Relaxed structures: SrF2

Biaxial strain was applied to SrF2 in the (001) plane. Positive strain is tensile. The atoms and the rest of the lattice relaxed, so that the only stress is the imposed one.

SrF2 (Fm-3m), relaxed in PBE+D3(BJ) (Quantum ESPRESSO):
{"group": "Fm-3m", "cell": {"a": 5.816}, "sites": [["F", "8c", 0.25, 0.25, 0.25], ["Sr", "4a", 0, 0, 0]]}

SrF2 (Fm-3m), relaxed in PBE (CP2K):
{"group": "Fm-3m", "cell": {"a": 5.893}, "sites": [["F", "8c", 0.25, 0.25, 0.25], ["Sr", "4a", 0, 0, 0]]}

SrF2 (Fm-3m), -1.2% biaxial strain in the (001) plane, relaxed in PBEsol (VASP):
{"group": "I4/mmm", "cell": {"a": 4.029, "c": 5.821}, "sites": [["F", "4d", 0, 0.5, 0.25], ["Sr", "2a", 0, 0, 0]]}

SrF2 (Fm-3m), -1.2% biaxial strain in the (001) plane, relaxed in PBE+D3(BJ) (Quantum ESPRESSO):
{"group": "I4/mmm", "cell": {"a": 4.063, "c": 5.867}, "sites": [["F", "4d", 0, 0.5, 0.25], ["Sr", "2a", 0, 0, 0]]}

SrF2 (Fm-3m), -1.2% biaxial strain in the (001) plane, relaxed in PBE (CP2K):
{"group": "I4/mmm", "cell": {"a": 4.117, "c": 5.941}, "sites": [["F", "4d", 0, 0.5, 0.25], ["Sr", "2a", 0, 0, 0]]}

SrF2 (Fm-3m), -2.4% biaxial strain in the (001) plane, relaxed in PBEsol (VASP):
{"group": "I4/mmm", "cell": {"a": 3.98, "c": 5.877}, "sites": [["F", "4d", 0, 0.5, 0.25], ["Sr", "2a", 0, 0, 0]]}

SrF2 (Fm-3m), -2.4% biaxial strain in the (001) plane, relaxed in PBE+D3(BJ) (Quantum ESPRESSO):
{"group": "I4/mmm", "cell": {"a": 4.014, "c": 5.92}, "sites": [["F", "4d", 0, 0.5, 0.25], ["Sr", "2a", 0, 0, 0]]}

SrF2 (Fm-3m), -2.4% biaxial strain in the (001) plane, relaxed in PBE (CP2K):
{"group": "I4/mmm", "cell": {"a": 4.067, "c": 5.992}, "sites": [["F", "4d", 0, 0.5, 0.25], ["Sr", "2a", 0, 0, 0]]}

SrF2 (Fm-3m), -3.6% biaxial strain in the (001) plane, relaxed in PBEsol (VASP):
{"group": "I4/mmm", "cell": {"a": 3.931, "c": 5.936}, "sites": [["F", "4d", 0, 0.5, 0.25], ["Sr", "2a", 0, 0, 0]]}

SrF2 (Fm-3m), -3.6% biaxial strain in the (001) plane, relaxed in PBE+D3(BJ) (Quantum ESPRESSO):
{"group": "I4/mmm", "cell": {"a": 3.965, "c": 5.975}, "sites": [["F", "4d", 0, 0.5, 0.25], ["Sr", "2a", 0, 0, 0]]}

SrF2 (Fm-3m), -3.6% biaxial strain in the (001) plane, relaxed in PBE (CP2K):
{"group": "I4/mmm", "cell": {"a": 4.017, "c": 6.045}, "sites": [["F", "4d", 0, 0.5, 0.25], ["Sr", "2a", 0, 0, 0]]}

SrF2 (Fm-3m), -3.6% biaxial strain in the (001) plane, other dimensions held, relaxed in PBEsol (VASP):
{"group": "I4/mmm", "cell": {"a": 3.931, "c": 5.767}, "sites": [["F", "4d", 0, 0.5, 0.25], ["Sr", "2a", 0, 0, 0]]}

SrF2 (Fm-3m), -3.6% biaxial strain in the (001) plane, other dimensions held, relaxed in PBE+D3(BJ) (Quantum ESPRESSO):
{"group": "I4/mmm", "cell": {"a": 3.965, "c": 5.816}, "sites": [["F", "4d", 0, 0.5, 0.25], ["Sr", "2a", 0, 0, 0]]}

SrF2 (Fm-3m), -3.6% biaxial strain in the (001) plane, other dimensions held, relaxed in PBE (CP2K):
{"group": "I4/mmm", "cell": {"a": 4.017, "c": 5.893}, "sites": [["F", "4d", 0, 0.5, 0.25], ["Sr", "2a", 0, 0, 0]]}
